Relaxed structures: Ba2SrTi3O9

In Ba2SrTi3O9, every Sr atom was replaced by Ca or Pb. Each began in the structure of Ba2SrTi3O9, and the atoms and the lattice relaxed within its symmetry.

Ba2CaTi3O9 (Cmm2), held on the lattice of Ba2SrTi3O9, relaxed in PBEsol (VASP):
{"group": "Cmm2", "cell": {"a": 5.585, "b": 16.729, "c": 4.003}, "sites": [["Ba", "4e", 0, 0.1668, 0.5764], ["Ca", "2b", 0, 0.5, 0.6692], ["O", "2a", 0, 0, 0.5513], ["O", "4c", 0.25, 0.25, 0.0634], ["O", "4e", 0, 0.3388, 0.5529], ["O", "8f", 0.2458, 0.4189, 0.0477], ["Ti", "2a", 0, 0, 0.0959], ["Ti", "4e", 0, 0.3359, 0.0936]]}
